Relaxed structures: B6N5P

In B6N5P, every P atom was replaced by As or Sb. Each began in the structure of B6N5P, and the atoms and the lattice relaxed within its symmetry.

B6N5P (Cm), relaxed in LDA (CP2K):
{"group": "Cm", "cell": {"a": 13.024, "b": 2.552, "c": 8.366, "beta": 113.37}, "sites": [["B", "2a", 0.0121, 0, 0.9153], ["B", "2a", 0.0289, 0, 0.5243], ["B", "2a", 0.186, 0.5, 0.0038], ["B", "2a", 0.1947, 0.5, 0.5206], ["B", "2a", 0.3616, 0, 0.5219], ["B", "2a", 0.3693, 0, 0.9712], ["N", "2a", 0.0682, 0.5, 0.926], ["N", "2a", 0.0836, 0.5, 0.5223], ["N", "2a", 0.2496, 0, 0.5201], ["N", "2a", 0.4068, 0.5, 0.9325], ["N", "2a", 0.4183, 0.5, 0.5279], ["P", "2a", 0.2875, 0, 0.1139]]}

B6N5As (Cm), unstable to distortion according to a learned potential, relaxed in rev-vdW-DF2 (VASP):
{"group": "Cm", "cell": {"a": 13.149, "b": 2.555, "c": 8.854, "beta": 112.26}, "sites": [["As", "2a", 0.2917, 0, 0.1256], ["B", "2a", 0.0146, 0, 0.9058], ["B", "2a", 0.0247, 0, 0.5305], ["B", "2a", 0.1858, 0.5, 0.9625], ["B", "2a", 0.1912, 0.5, 0.5305], ["B", "2a", 0.3585, 0, 0.5331], ["B", "2a", 0.3765, 0, 0.9737], ["N", "2a", 0.0695, 0.5, 0.9091], ["N", "2a", 0.0792, 0.5, 0.5277], ["N", "2a", 0.2469, 0, 0.5316], ["N", "2a", 0.4134, 0.5, 0.9341], ["N", "2a", 0.4147, 0.5, 0.5358]]}

B6N5As (Cm), unstable to distortion according to a learned potential, relaxed in LDA (CP2K):
{"group": "Cm", "cell": {"a": 13.034, "b": 2.532, "c": 8.796, "beta": 111.17}, "sites": [["As", "2a", 0.2882, 0, 0.1228], ["B", "2a", 0.0128, 0, 0.9045], ["B", "2a", 0.0272, 0, 0.5318], ["B", "2a", 0.184, 0.5, 0.9655], ["B", "2a", 0.1938, 0.5, 0.5321], ["B", "2a", 0.3605, 0, 0.5328], ["B", "2a", 0.3732, 0, 0.9715], ["N", "2a", 0.0682, 0.5, 0.9093], ["N", "2a", 0.0819, 0.5, 0.5298], ["N", "2a", 0.2493, 0, 0.5326], ["N", "2a", 0.4108, 0.5, 0.9319], ["N", "2a", 0.4167, 0.5, 0.5353]]}

B6N5Sb (Cm), unstable to distortion according to a learned potential, relaxed in rev-vdW-DF2 (VASP):
{"group": "Cm", "cell": {"a": 13.143, "b": 2.551, "c": 9.955, "beta": 117.03}, "sites": [["B", "2a", 0.0346, 0, 0.9026], ["B", "2a", 0.1651, 0.5, 0.5351], ["B", "2a", 0.1914, 0.5, 0.89], ["B", "2a", 0.3316, 0, 0.5355], ["B", "2a", 0.4248, 0, 0.0073], ["B", "2a", 0.498, 0.5, 0.5342], ["N", "2a", 0.0528, 0.5, 0.5326], ["N", "2a", 0.0797, 0.5, 0.8829], ["N", "2a", 0.2201, 0, 0.5341], ["N", "2a", 0.3875, 0.5, 0.5364], ["N", "2a", 0.4552, 0.5, 0.9668], ["Sb", "2a", 0.3259, 0, 0.1425]]}

B6N5Sb (Cm), unstable to distortion according to a learned potential, relaxed in LDA (CP2K):
{"group": "Cm", "cell": {"a": 13.061, "b": 2.526, "c": 9.856, "beta": 116.46}, "sites": [["B", "2a", 0.0346, 0, 0.9023], ["B", "2a", 0.166, 0.5, 0.5371], ["B", "2a", 0.1929, 0.5, 0.893], ["B", "2a", 0.3322, 0, 0.5365], ["B", "2a", 0.4221, 0, 0.0036], ["B", "2a", 0.4986, 0.5, 0.5349], ["N", "2a", 0.0535, 0.5, 0.5337], ["N", "2a", 0.0808, 0.5, 0.8846], ["N", "2a", 0.221, 0, 0.5359], ["N", "2a", 0.388, 0.5, 0.537], ["N", "2a", 0.4533, 0.5, 0.9638], ["Sb", "2a", 0.3237, 0, 0.1377]]}
